Relaxed structures: In3PAsSb

In In3PAsSb, every In atom was replaced by Al or Ga. Each began in the structure of In3PAsSb, and the atoms and the lattice relaxed within its symmetry.

Al3PAsSb (Cm), relaxed in PBE (VASP):
{"group": "Cm", "cell": {"a": 13.612, "b": 4.117, "c": 11.63, "beta": 115.05}, "sites": [["Al", "2a", 0.1595, 0, 0.9557], ["Al", "2a", 0.1841, 0, 0.4788], ["Al", "2a", 0.3337, 0.5, 0.7955], ["Al", "2a", 0.3379, 0.5, 0.2747], ["Al", "2a", 0.4919, 0, 0.1032], ["Al", "2a", 0.4945, 0, 0.6431], ["As", "2a", 0.1667, 0.5, 0.8386], ["As", "2a", 0.3315, 0, 0.1517], ["P", "2a", 0.3358, 0, 0.6832], ["P", "2a", 0.4967, 0.5, 0.9917], ["Sb", "2a", 0, 0, 0.5053], ["Sb", "2a", 0.1675, 0.5, 0.3284]]}

Ga3PAsSb (Cm), relaxed in PBE (VASP):
{"group": "Cm", "cell": {"a": 13.617, "b": 4.121, "c": 11.63, "beta": 115.08}, "sites": [["As", "2a", 0.1661, 0.5, 0.8376], ["As", "2a", 0.3313, 0, 0.1529], ["Ga", "2a", 0.1593, 0, 0.9556], ["Ga", "2a", 0.1834, 0, 0.4781], ["Ga", "2a", 0.334, 0.5, 0.7949], ["Ga", "2a", 0.3379, 0.5, 0.2764], ["Ga", "2a", 0.4923, 0, 0.1047], ["Ga", "2a", 0.4943, 0, 0.6411], ["P", "2a", 0.336, 0, 0.6812], ["P", "2a", 0.4967, 0.5, 0.9922], ["Sb", "2a", 0.0005, 0, 0.5055], ["Sb", "2a", 0.168, 0.5, 0.3297]]}

Ga3PAsSb (Cm), held on the lattice of In3PAsSb, relaxed in PBE (VASP):
{"group": "Cm", "cell": {"a": 14.655, "b": 4.429, "c": 12.504, "beta": 115.08}, "sites": [["As", "2a", 0.1696, 0.5, 0.8458], ["As", "2a", 0.3353, 0, 0.1633], ["Ga", "2a", 0.0045, 0.5, 0.3598], ["Ga", "2a", 0.0095, 0.5, 0.8947], ["Ga", "2a", 0.1635, 0, 0.2054], ["Ga", "2a", 0.1635, 0, 0.7217], ["Ga", "2a", 0.3173, 0.5, 0.5223], ["Ga", "2a", 0.3407, 0.5, 0.045], ["P", "2a", 0.0039, 0, 0.0087], ["P", "2a", 0.163, 0.5, 0.3226], ["Sb", "2a", 0.3308, 0, 0.6677], ["Sb", "2a", 0.4984, 0.5, 0.493]]}
